Relaxed structures: LiAlSi

In LiAlSi, every Al atom was replaced by Ga or In. Each began in the structure of LiAlSi, and the atoms and the lattice relaxed within its symmetry.

LiAlSi (F-43m), relaxed in LAK (VASP):
{"group": "F-43m", "cell": {"a": 5.917}, "sites": [["Al", "4a", 0, 0, 0], ["Li", "4b", 0, 0, 0.5], ["Si", "4d", 0.25, 0.25, 0.75]]}

LiAlSi (F-43m), relaxed in PBEsol+D3 (SIESTA):
{"group": "F-43m", "cell": {"a": 5.891}, "sites": [["Al", "4a", 0, 0, 0], ["Li", "4b", 0, 0, 0.5], ["Si", "4d", 0.25, 0.25, 0.75]]}

LiGaSi (F-43m), relaxed in PBEsol (VASP):
{"group": "F-43m", "cell": {"a": 5.841}, "sites": [["Ga", "4a", 0, 0, 0], ["Li", "4b", 0, 0, 0.5], ["Si", "4d", 0.25, 0.25, 0.75]]}

LiGaSi (F-43m), relaxed in LDA (Quantum ESPRESSO):
{"group": "F-43m", "cell": {"a": 5.771}, "sites": [["Ga", "4a", 0, 0, 0], ["Li", "4b", 0, 0, 0.5], ["Si", "4d", 0.25, 0.25, 0.75]]}

LiGaSi (F-43m), relaxed in LAK (VASP):
{"group": "F-43m", "cell": {"a": 5.911}, "sites": [["Ga", "4a", 0, 0, 0], ["Li", "4b", 0, 0, 0.5], ["Si", "4d", 0.25, 0.25, 0.75]]}

LiGaSi (F-43m), relaxed in PBEsol+D3 (SIESTA):
{"group": "F-43m", "cell": {"a": 5.832}, "sites": [["Ga", "4a", 0, 0, 0], ["Li", "4b", 0, 0, 0.5], ["Si", "4d", 0.25, 0.25, 0.75]]}

LiInSi (F-43m), relaxed in PBEsol (VASP):
{"group": "F-43m", "cell": {"a": 6.197}, "sites": [["In", "4a", 0, 0, 0], ["Li", "4b", 0, 0, 0.5], ["Si", "4d", 0.25, 0.25, 0.75]]}

LiInSi (F-43m), relaxed in LDA (Quantum ESPRESSO):
{"group": "F-43m", "cell": {"a": 6.126}, "sites": [["In", "4a", 0, 0, 0], ["Li", "4b", 0, 0, 0.5], ["Si", "4d", 0.25, 0.25, 0.75]]}

LiInSi (F-43m), relaxed in LAK (VASP):
{"group": "F-43m", "cell": {"a": 6.301}, "sites": [["In", "4a", 0, 0, 0], ["Li", "4b", 0, 0, 0.5], ["Si", "4d", 0.25, 0.25, 0.75]]}

LiInSi (F-43m), relaxed in PBEsol+D3 (SIESTA):
{"group": "F-43m", "cell": {"a": 6.186}, "sites": [["In", "4a", 0, 0, 0], ["Li", "4b", 0, 0, 0.5], ["Si", "4d", 0.25, 0.25, 0.75]]}

LiGaSi (F-43m), held on the lattice of LiAlSi, relaxed in PBEsol (VASP):
{"group": "F-43m", "cell": {"a": 5.9}, "sites": [["Ga", "4a", 0, 0, 0], ["Li", "4b", 0, 0, 0.5], ["Si", "4d", 0.25, 0.25, 0.75]]}

LiGaSi (F-43m), held on the lattice of LiAlSi, relaxed in LDA (Quantum ESPRESSO):
{"group": "F-43m", "cell": {"a": 5.841}, "sites": [["Ga", "4a", 0, 0, 0], ["Li", "4b", 0, 0, 0.5], ["Si", "4d", 0.25, 0.25, 0.75]]}

LiGaSi (F-43m), held on the lattice of LiAlSi, relaxed in LAK (VASP):
{"group": "F-43m", "cell": {"a": 5.918}, "sites": [["Ga", "4a", 0, 0, 0], ["Li", "4b", 0, 0, 0.5], ["Si", "4d", 0.25, 0.25, 0.75]]}

LiGaSi (F-43m), held on the lattice of LiAlSi, relaxed in PBEsol+D3 (SIESTA):
{"group": "F-43m", "cell": {"a": 5.891}, "sites": [["Ga", "4a", 0, 0, 0], ["Li", "4b", 0, 0, 0.5], ["Si", "4d", 0.25, 0.25, 0.75]]}
